Computed properties of Mn2HfWO8 (Cmmm)

The starting structure is a calculated one from the Alexandria database (agm004903071).

We optimised the atoms and lattice with plane-wave HSE06 in our DFT code, keeping the symmetry. We then ran LDA+U (VASP; U = 3.9 eV on Mn d) and PBEsol+SOC (VASP) on the result. For comparison we relaxed it with r2SCAN (our DFT code).

Computing times, on virtual CPUs of a shared AMD EPYC server
Method | k-points | One run
HSE06 (our DFT code) | 5×5×4 | 77 s on 4 CPUs
r2SCAN (our DFT code) | 5×5×4 | 84 s on 1 CPU
LDA+U (VASP) | 5×5×4 | not given
PBEsol+SOC (VASP) | 5×5×4 | not given
r2SCAN+rVV10 (our DFT code) | 5×5×4 | 42 s on 1 CPU
HSEsol (our DFT code) | 3×3×3 | 93 s on 1 CPU
PBEsol+DMFT (w2dynamics) | 8×8×6 | not given
One run is the wall time to compute the 12-atom cell from scratch, at fixed geometry with those k-points, plus any analysis of its bands, orbitals and charges, which differs between methods. Semilocal runs correct the energies, forces and stresses of HSEsol (our DFT code) for a coarse k-mesh, and a single run's time leaves them out. DMFT's k-points and times are for primitive cells, which can have fewer atoms, and one run covers its bands and all the iterations of its loop.

The formation energy's elemental references include antiferromagnetic fcc Mn. Bulk Mn2HfWO8 was computed with parallel spins. At its relaxed geometry under PBEsol, the lower of two antiparallel starts ends about 115 meV per magnetic atom lower, so the moment, gap and stability given are not the ground state's.

The crystal is orthorhombic (Cmmm). Its primitive cell in extended XYZ format, in Å:
12
Lattice="3.2479 -3.5538 0 3.2479 3.5538 0 0 0 5.9902" pbc="T T T"
O 1.195 0 0
O 5.301 0 0
O 1.273 0 2.995
O 5.223 0 2.995
O 3.248 -1.287 1.618
O 3.248 1.287 4.372
O 3.248 1.287 1.618
O 3.248 -1.287 4.372
Mn 0 0 1.492
Mn 0 0 4.498
Hf 3.248 0 0
W 3.248 0 2.995

Hf has 6 O at 2.05 to 2.07 Å; Mn has 6 O at 1.91 to 2.27 Å; W has 6 O at 1.88 to 1.98 Å.

At 0 K, PBEsol in our DFT code finds no imaginary vibration at the zone centre.

Property | HSE06 | r2SCAN | LDA+U | PBEsol+SOC
Band gap (eV) | 2.54 | 0.56 | 1.02 | 0.21
Formation energy (eV/atom) | −2.355 | −2.542 | n/a | n/a
Spin moment per atom (μB) | 0.67 | 0.67 | 0.67 | 0.67
Volume per atom (Å³) | 11.52 | 11.42 | n/a | n/a
Harmonic-mean hole mass (m_e) | n/a | 0.68 | n/a | n/a

Dynamical mean-field theory (PBEsol+DMFT in w2dynamics; U = 6.8 eV and J = 0.76 eV on Mn d; a static U of 8 eV on O p) describes the paramagnet at 600 K. Such results depend on U and J, and a gap is typically 0.6 eV off. The paramagnet is an insulator, whose states are 62% Mn d just below the gap and 27% just above. It has a gap of about 1.7 eV and unscreened d moments of up to 3.9 μB.